Relaxed structures: Ca3Pt8In

In Ca3Pt8In, one Ca atom in 9 (next to 4 Ca and 12 Pt) was replaced by Na or Sc. All runs used one cell of 36 atoms, in which the atoms and the lattice relaxed.

Ca3Pt8In (Cm), relaxed in r2SCAN:
{"group": "Cm", "cell": {"a": 9.333, "b": 5.387, "c": 9.343, "beta": 109.48}, "sites": [["Ca", "2a", 0.0004, 0, 0.0008], ["Ca", "2a", 0.3728, 0.5, 0.6183], ["Ca", "2a", 0.4949, 0, 0.4849], ["In", "2a", 0.3723, 0, 0.1168], ["Pt", "2a", 0.1854, 0, 0.5563], ["Pt", "2a", 0.1856, 0.5, 0.0569], ["Pt", "2a", 0.4349, 0, 0.8067], ["Pt", "2a", 0.4353, 0.5, 0.3056], ["Pt", "4b", 0.1849, 0.2497, 0.3056], ["Pt", "4b", 0.1862, 0.2488, 0.8069]]}

Ca3Pt8In (Cm), relaxed in PBEsol:
{"group": "Cm", "cell": {"a": 9.276, "b": 5.354, "c": 9.285, "beta": 109.48}, "sites": [["Ca", "2a", 0.005, 0.5, 0.5148], ["Ca", "2a", 0.1272, 0, 0.3818], ["Ca", "2a", 0.4997, 0.5, 0.9994], ["In", "2a", 0.1275, 0.5, 0.8825], ["Pt", "2a", 0.0648, 0, 0.6946], ["Pt", "2a", 0.0651, 0.5, 0.1933], ["Pt", "2a", 0.3145, 0, 0.9433], ["Pt", "2a", 0.3146, 0.5, 0.4437], ["Pt", "4b", 0.3138, 0.2512, 0.1931], ["Pt", "4b", 0.3152, 0.2503, 0.6945]]}

Ca3Pt8In (Cm), relaxed in HSE06:
{"group": "Cm", "cell": {"a": 9.33, "b": 5.386, "c": 9.344, "beta": 109.48}, "sites": [["Ca", "2a", 0.0051, 0.5, 0.5148], ["Ca", "2a", 0.1272, 0, 0.3819], ["Ca", "2a", 0.4997, 0.5, 0.9993], ["In", "2a", 0.1274, 0.5, 0.8823], ["Pt", "2a", 0.0649, 0, 0.6951], ["Pt", "2a", 0.0651, 0.5, 0.1929], ["Pt", "2a", 0.3145, 0, 0.9431], ["Pt", "2a", 0.3147, 0.5, 0.4439], ["Pt", "4b", 0.3134, 0.2515, 0.1926], ["Pt", "4b", 0.3154, 0.2504, 0.6951]]}

Ca3Pt8In (Cm), relaxed in HSEsol:
{"group": "Cm", "cell": {"a": 9.247, "b": 5.338, "c": 9.26, "beta": 109.47}, "sites": [["Ca", "2a", 0.0049, 0.5, 0.5144], ["Ca", "2a", 0.1273, 0, 0.3822], ["Ca", "2a", 0.4998, 0.5, 0.9995], ["In", "2a", 0.1272, 0.5, 0.8816], ["Pt", "2a", 0.0649, 0, 0.6954], ["Pt", "2a", 0.0651, 0.5, 0.1928], ["Pt", "2a", 0.3145, 0, 0.9432], ["Pt", "2a", 0.3147, 0.5, 0.444], ["Pt", "4b", 0.3134, 0.2516, 0.1925], ["Pt", "4b", 0.3155, 0.2505, 0.6953]]}

Na substituting for Ca (next to 4 Ca and 12 Pt) in Ca3Pt8In (Cm), 1 in 9, relaxed in r2SCAN:
36
Lattice="2.6943 1.5556 8.7992 -8.0702 -4.6593 -0.0052 8.0693 -4.6577 0.0026" pbc="T T T"
Ca -2.693 -4.658 -0.002
Ca 2.689 -4.661 0.001
Pt -5.376 -3.104 0.486
Pt -0.001 -3.104 0.499
Pt 5.381 -3.107 0.501
In -0.004 -6.226 1.057
In -2.672 -1.543 1.056
In 2.675 -1.548 1.06
Pt -6.733 -3.887 2.649
Pt -2.673 -6.21 2.685
Pt 2.692 -6.201 2.668
Pt -4.025 -3.886 2.665
Pt -1.336 -3.892 2.688
Pt 1.355 -3.867 2.688
Pt 4.031 -3.869 2.69
Pt 6.724 -3.893 2.681
Pt -0.01 -1.548 2.678
Ca 0.079 -6.255 4.311
Ca -2.764 -1.596 4.31
Ca 2.692 -1.462 4.314
Pt -2.671 -4.669 4.89
Pt 2.69 -4.637 4.893
Pt -0.011 -0.007 4.887
Na -5.379 -3.105 5.439
Ca 0.002 -3.104 5.427
Ca 5.382 -3.104 5.43
Pt -1.346 -5.434 7.098
Pt 1.353 -5.417 7.101
Pt 4.029 -5.416 7.1
Pt -2.677 -3.12 7.097
Pt 2.691 -3.106 7.101
Pt 8.06 -3.119 7.105
Pt -1.341 -0.774 7.087
Pt 1.328 -0.777 7.102
Pt 4.055 -0.777 7.104
Ca -5.374 -3.103 8.711

Na substituting for Ca (next to 4 Ca and 12 Pt) in Ca3Pt8In (Cm), 1 in 9, relaxed in PBEsol:
36
Lattice="2.6775 1.5459 8.7434 -8.0245 -4.633 -0.0033 8.0237 -4.6315 0.0016" pbc="T T T"
Ca -2.676 -4.632 -0.002
Ca 2.674 -4.633 0
Pt -5.346 -3.086 0.484
Pt -0.001 -3.087 0.496
Pt 5.349 -3.089 0.497
In -0.001 -6.189 1.046
In -2.661 -1.536 1.045
In 2.664 -1.538 1.048
Pt -6.696 -3.866 2.636
Pt -2.66 -6.176 2.669
Pt 2.675 -6.166 2.652
Pt -4.003 -3.865 2.65
Pt -1.331 -3.87 2.671
Pt 6.685 -3.871 2.664
Pt 1.345 -3.848 2.671
Pt 4.007 -3.849 2.673
Pt -0.011 -1.54 2.662
Ca 0.071 -6.217 4.282
Ca -2.743 -1.584 4.281
Ca 2.675 -1.462 4.283
Pt -2.657 -4.642 4.861
Pt 2.675 -4.612 4.863
Pt -0.013 -0.007 4.857
Na -5.349 -3.088 5.405
Ca 0.001 -3.087 5.395
Ca 5.351 -3.087 5.397
Pt -1.334 -0.77 7.046
Pt -1.339 -5.403 7.055
Pt 1.345 -5.387 7.058
Pt 4.006 -5.387 7.056
Pt -2.663 -3.102 7.055
Pt 2.675 -3.089 7.056
Pt 8.014 -3.101 7.06
Pt 1.32 -0.774 7.058
Pt 4.031 -0.774 7.06
Ca -5.346 -3.087 8.663

Na substituting for Ca (next to 4 Ca and 12 Pt) in Ca3Pt8In (Cm), 1 in 9, relaxed in HSE06:
36
Lattice="2.6946 1.5557 8.8014 -8.0673 -4.6577 -0.0067 8.066 -4.6554 0.0034" pbc="T T T"
Ca -2.692 -4.656 -0.003
Ca 2.687 -4.658 0
Pt -5.375 -3.103 0.484
Pt 0 -3.101 0.499
Pt 5.38 -3.105 0.502
In -0.004 -6.223 1.065
In -2.671 -1.542 1.064
In 2.674 -1.548 1.069
Pt -6.732 -3.886 2.642
Pt -2.672 -6.206 2.678
Pt 2.691 -6.196 2.66
Pt -4.022 -3.885 2.657
Pt -1.337 -3.89 2.681
Pt 1.355 -3.866 2.681
Pt 4.029 -3.868 2.684
Pt 6.723 -3.891 2.676
Pt -0.01 -1.546 2.673
Ca 0.081 -6.253 4.314
Ca -2.764 -1.596 4.313
Ca 2.692 -1.459 4.318
Pt -2.668 -4.668 4.888
Pt 2.69 -4.632 4.891
Pt -0.013 -0.008 4.886
Na -5.376 -3.104 5.439
Ca 0.002 -3.102 5.425
Ca 5.381 -3.103 5.428
Pt -1.345 -5.431 7.102
Pt 1.355 -5.411 7.107
Pt 4.026 -5.411 7.106
Pt -2.674 -3.121 7.103
Pt 2.69 -3.105 7.105
Pt 8.056 -3.12 7.113
Pt -1.34 -0.774 7.091
Pt 1.325 -0.777 7.109
Pt 4.057 -0.776 7.11
Ca -5.372 -3.101 8.712

Na substituting for Ca (next to 4 Ca and 12 Pt) in Ca3Pt8In (Cm), 1 in 9, relaxed in HSEsol:
36
Lattice="2.6693 1.5411 8.7216 -7.9969 -4.617 -0.0045 7.9953 -4.6142 0.0022" pbc="T T T"
Pt -5.326 -3.075 0.482
Pt 0 -3.075 0.494
Pt 5.332 -3.077 0.497
In -0.002 -6.167 1.057
In -2.649 -1.529 1.056
In 2.654 -1.533 1.06
Pt 2.666 -6.142 2.637
Pt -6.674 -3.853 2.619
Pt -3.988 -3.852 2.634
Pt -0.011 -1.533 2.648
Pt -2.651 -6.153 2.654
Pt -1.327 -3.857 2.656
Pt 6.662 -3.857 2.65
Pt 1.341 -3.834 2.657
Pt 3.991 -3.835 2.658
Ca 0.076 -6.197 4.277
Ca -2.739 -1.581 4.276
Ca 2.666 -1.45 4.279
Pt -2.647 -4.627 4.845
Pt 2.665 -4.593 4.848
Pt -0.013 -0.008 4.842
Na -5.33 -3.077 5.39
Ca 0.001 -3.076 5.376
Ca 5.332 -3.076 5.378
Pt -1.335 -5.383 7.04
Pt 1.342 -5.365 7.044
Pt 3.99 -5.364 7.043
Pt -2.652 -3.094 7.041
Pt 2.666 -3.079 7.042
Pt 7.985 -3.092 7.048
Pt -1.328 -0.767 7.029
Pt 1.313 -0.77 7.046
Pt 4.02 -0.769 7.047
Ca -5.326 -3.075 8.636
Ca 0.002 -3.074 8.718
Ca 5.334 -3.075 8.72

Sc substituting for Ca (next to 4 Ca and 12 Pt) in Ca3Pt8In (Cm), 1 in 9, relaxed in r2SCAN:
36
Lattice="2.6926 1.5546 8.791 -8.0679 -4.658 -0.0041 8.0681 -4.6584 0.0021" pbc="T T T"
Ca -2.69 -4.658 0.004
Ca 2.689 -4.659 0.006
Ca -0.005 -0.003 0.013
Pt -5.42 -3.129 0.516
Pt 0.017 -3.094 0.491
Pt 5.397 -3.097 0.493
In 0.01 -6.211 1.014
In -2.707 -1.563 1.025
In 2.694 -1.544 1.016
Pt -2.693 -6.201 2.68
Pt 2.701 -6.223 2.73
Pt -4.039 -3.866 2.728
Pt -1.345 -3.869 2.674
Pt 1.351 -3.89 2.682
Pt 4.046 -3.889 2.676
Pt 6.744 -3.869 2.691
Pt 0.022 -1.541 2.689
Pt -6.699 -3.868 2.784
Ca -0.015 -6.195 4.259
Ca 2.696 -1.574 4.261
Ca -2.668 -1.54 4.262
Pt 2.701 -4.698 4.885
Pt -2.718 -4.628 4.883
Pt 0.017 0.01 4.911
Sc -5.381 -3.107 5.394
Ca 0.002 -3.103 5.441
Ca 5.382 -3.105 5.443
Pt 1.362 -5.478 7.042
Pt 4.005 -0.74 7.044
Pt 4.012 -5.476 7.063
Pt -1.363 -5.425 7.1
Pt -2.736 -3.104 7.061
Pt 2.688 -3.126 7.102
Pt 8.106 -3.106 7.075
Pt -1.335 -0.771 7.134
Pt 1.364 -0.744 7.073

Sc substituting for Ca (next to 4 Ca and 12 Pt) in Ca3Pt8In (Cm), 1 in 9, relaxed in PBEsol:
36
Lattice="2.6762 1.5451 8.7383 -8.0188 -4.6297 -0.004 8.0188 -4.6296 0.002" pbc="T T T"
Ca -2.673 -4.63 0.002
Ca 2.673 -4.63 0.004
Ca -0.003 -0.002 0.008
Pt -5.369 -3.1 0.504
Pt 0.008 -3.079 0.489
Pt 5.357 -3.083 0.491
In 0.009 -6.174 1.017
In -2.685 -1.55 1.023
In 2.677 -1.535 1.019
Pt -2.678 -6.165 2.664
Pt 2.68 -6.186 2.712
Pt 1.341 -3.866 2.666
Pt 4.017 -3.866 2.665
Pt -6.663 -3.847 2.739
Pt -4.017 -3.845 2.71
Pt -1.339 -3.848 2.663
Pt 6.698 -3.848 2.675
Pt 0.017 -1.534 2.673
Ca -0.015 -6.159 4.238
Ca 2.677 -1.563 4.24
Ca -2.653 -1.532 4.24
Pt 2.679 -4.672 4.859
Pt -2.707 -4.603 4.857
Pt 0.03 0.017 4.874
Sc -5.347 -3.087 5.36
Ca 0.002 -3.085 5.407
Ca 5.349 -3.085 5.409
Pt 1.354 -5.439 7.012
Pt 3.99 -5.438 7.025
Pt -2.715 -3.085 7.023
Pt 8.056 -3.085 7.032
Pt 1.356 -0.74 7.03
Pt 3.985 -0.738 7.014
Pt -1.352 -5.392 7.055
Pt 2.673 -3.104 7.057
Pt -1.325 -0.765 7.074

Sc substituting for Ca (next to 4 Ca and 12 Pt) in Ca3Pt8In (Cm), 1 in 9, relaxed in HSE06:
36
Lattice="2.6914 1.5539 8.791 -8.064 -4.6557 -0.0042 8.064 -4.6558 0.0021" pbc="T T T"
Ca -2.688 -4.655 0.001
Ca 2.688 -4.656 0.004
Ca -0.003 -0.002 0.013
Pt -5.411 -3.124 0.511
Pt 0.013 -3.094 0.491
Pt 5.391 -3.098 0.493
In 0.012 -6.206 1.028
In -2.704 -1.561 1.035
In 2.695 -1.542 1.03
Pt -2.693 -6.198 2.672
Pt 2.697 -6.222 2.727
Pt -4.04 -3.865 2.725
Pt -1.347 -3.869 2.669
Pt 1.35 -3.889 2.674
Pt 4.04 -3.888 2.671
Pt 6.74 -3.869 2.687
Pt 0.019 -1.54 2.685
Pt -6.697 -3.866 2.775
Ca -0.017 -6.192 4.263
Ca 2.693 -1.575 4.265
Ca -2.666 -1.539 4.265
Pt 2.697 -4.703 4.884
Pt -2.724 -4.624 4.882
Pt 0.027 0.015 4.909
Sc -5.378 -3.105 5.392
Ca 0.002 -3.102 5.439
Ca 5.379 -3.103 5.441
Pt 1.365 -5.477 7.047
Pt 4.004 -0.735 7.049
Pt 4.008 -5.475 7.064
Pt -1.363 -5.421 7.103
Pt -2.738 -3.103 7.062
Pt 2.688 -3.126 7.105
Pt 8.107 -3.104 7.075
Pt -1.33 -0.768 7.135
Pt 1.366 -0.738 7.073

Sc substituting for Ca (next to 4 Ca and 12 Pt) in Ca3Pt8In (Cm), 1 in 9, relaxed in HSEsol:
36
Lattice="2.6681 1.5404 8.7152 -7.9926 -4.6146 -0.0048 7.9925 -4.6143 0.0024" pbc="T T T"
Ca -2.663 -4.615 -0.001
Ca 2.664 -4.613 0.001
Ca -0.005 -0.003 0.012
Pt -5.361 -3.095 0.503
Pt 0.012 -3.066 0.487
Pt 5.343 -3.071 0.489
In 0.015 -6.153 1.024
In -2.682 -1.549 1.032
In 2.671 -1.525 1.026
Pt -2.668 -6.142 2.647
Pt 1.339 -3.854 2.649
Pt 4.005 -3.853 2.647
Pt -1.335 -3.834 2.645
Pt 2.673 -6.165 2.699
Pt -6.639 -3.833 2.741
Pt -4.003 -3.831 2.696
Pt 6.68 -3.835 2.663
Pt 0.019 -1.527 2.661
Ca -0.018 -6.136 4.228
Ca 2.669 -1.562 4.231
Ca -2.641 -1.525 4.231
Pt 2.672 -4.661 4.842
Pt -2.7 -4.584 4.839
Pt 0.029 0.017 4.865
Sc -5.329 -3.077 5.34
Ca 0.002 -3.074 5.391
Ca 5.331 -3.075 5.393
Pt -1.35 -5.373 7.042
Pt 1.352 -5.425 6.989
Pt 3.972 -5.424 7.006
Pt -2.712 -3.077 7.004
Pt 2.664 -3.097 7.044
Pt 8.034 -3.077 7.018
Pt 1.352 -0.733 7.015
Pt 3.97 -0.731 6.992
Pt -1.318 -0.761 7.071
